Crystal record: BaYAgSTeSe (Cmc21)

BaYAgSTeSe was derived from BaYAgSSe2 (Cmcm) by replacing 50% of the Se by Te in an ordered pattern.

We optimised the atoms and lattice with plane-wave PBEsol in our DFT code, keeping the symmetry. We then ran the hybrid HSE06 (our DFT code) on the result. For comparison we relaxed it with the machine-learned potential PET-OMAD-S and r2SCAN (our DFT code).

Computing times, on virtual CPUs of a shared AMD EPYC server
Method | k-points | One run
PBEsol (our DFT code) | 7×7×3 | 2.6 min on 1 CPU
r2SCAN (our DFT code) | 7×7×3 | 1.9 min on 1 CPU
TASK (VASP) | 7×7×3 | not given
HSE06 (our DFT code) | 4×4×2 | 1.7 min on 2 CPUs
RS-DDH (our DFT code) | 4×4×2 | 1.9 min on 2 CPUs
PET-OMAD-S | n/a | under 1 s on 1 CPU
One run is the wall time to compute the 12-atom cell from scratch, at fixed geometry with those k-points, plus any analysis of its bands, orbitals and charges, which differs between methods. One run of RS-DDH (our DFT code) leaves out the run for its permittivity.

Spin-orbit coupling is left out of the properties listed below, though the crystal holds Te. The formation energy's elemental references include the S8 molecule.

The crystal is orthorhombic, Cmc21 (No. 36), with a = 4.255 Å, b = 14.180 Å, c = 10.507 Å. Its sites are S 4a (0, 0.0713, 0.7496); Te 4a (0, 0.6443, 0.4503); Se 4a (0, 0.6392, 0.0520); Y 4a (0, 0.0089, 0.0010); Ag 4a (0, 0.5250, 0.2474); Ba 4a (0, 0.2652, 0.2497).

Property | PBEsol | HSE06 | PET-OMAD-S | r2SCAN
Band gap (eV) | 0.92 | 1.70 | n/a | 1.48
Formation energy (eV/atom) | −1.528 | n/a | −1.509 | −1.746
Volume per atom (Å³) | 26.41 | n/a | 26.51 | 27.88
Mean static permittivity | 17.1 | n/a | n/a | 16.4
Bulk modulus (GPa) | 50 | n/a | 47 | 47
Harmonic-mean electron mass (m_e) | 0.518 | n/a | n/a | 0.529
Harmonic-mean hole mass (m_e) | 0.37 | n/a | n/a | 0.46
Long-wavelength refractive index | 2.86 | n/a | n/a | 2.61
Shear modulus (GPa) | 29 | n/a | 27 | 27

In PBEsol the gap is indirect.

At 0 K, PBEsol finds no imaginary vibration at the zone centre. Its PBEsol energy of mixing from BaYAgSSe2 and BaYAgSTe2 in the Cmcm structure is +7 meV/atom.